Monoclinic Mo3PtSe3STe4 from first principles

This crystal was modelled from Re3PtS4Te4 (R3m; itself made from ReSTe by substitution) by replacing Re by Mo, then replacing 75% of the S by Se in an ordered pattern.

How was it computed?
The geometry is from r2SCAN (VASP, 450 eV cutoff) under symmetry constraints. Single-point runs followed with the hybrid HSE06 (VASP). Values from PBEsol (Quantum ESPRESSO) follow a separate relaxation.

Computing times, on virtual CPUs of a shared Intel Xeon server
Method | k-points | One run
r2SCAN (VASP) | 5×5×5 | not given
r2SCAN (GPAW) | 5×5×5 | 4.9 min on 8 CPUs
PBEsol (Quantum ESPRESSO) | 5×5×5 | not given
MVS (VASP) | 5×5×5 | not given
HSE06 (VASP) | 6×6×6 | not given
One run is the wall time to compute the 12-atom cell from scratch, at fixed geometry with those k-points, plus any analysis of its bands, orbitals and charges, which differs between methods. HSE06 (VASP) takes its exact exchange from every second k-point along each axis.

The formation energy's elemental references include the S8 molecule. HSE06 tends to make a metal's bands too wide and its moments too large, so a GGA is often nearer to measurement. The density of states is a broadened average over interpolated bands, and can be 20% or more from the value at the Fermi level itself. The k-mesh alone can make changes of about 3% in the density of states, so its trend here is hardly resolved.

Where are the atoms?
The crystal is monoclinic (Cm). Its primitive cell in fractional coordinates:
a, b, c = 7.482, 7.496, 7.482 Å; α, β, γ = 58°, 58.06°, 58°
Se 0.8658 0.8684 0.8658
Se 0.8608 0.8602 0.4016
Se 0.4016 0.8602 0.8608
S 0.8691 0.3788 0.8691
Te 0.8913 0.3705 0.3678
Te 0.3678 0.3705 0.8913
Te 0.3666 0.8976 0.3666
Te 0.3714 0.3742 0.3714
Mo 0.0954 0.7073 0.0954
Mo 0.0931 0.0993 0.7081
Mo 0.7081 0.0993 0.0931
Pt 0.109 0.1136 0.109

What is known of its stability?
At 0 K, the machine-learned potential PET-MAD-S 1.6 finds no imaginary vibration at the zone centre.

What does the calculation predict?
Formation energy (eV/atom): r2SCAN gives −0.465, PBEsol gives −0.423
Volume per atom (Å³): r2SCAN gives 23.60, PBEsol gives 22.37
Density of states within 0.4 eV of E_F (states/eV per atom): r2SCAN gives 0.32, HSE06 gives 0.19, PBEsol gives 0.37

It has no band gap in r2SCAN, and the states at the Fermi level are mainly Te p and Mo d. It has none in HSE06 either.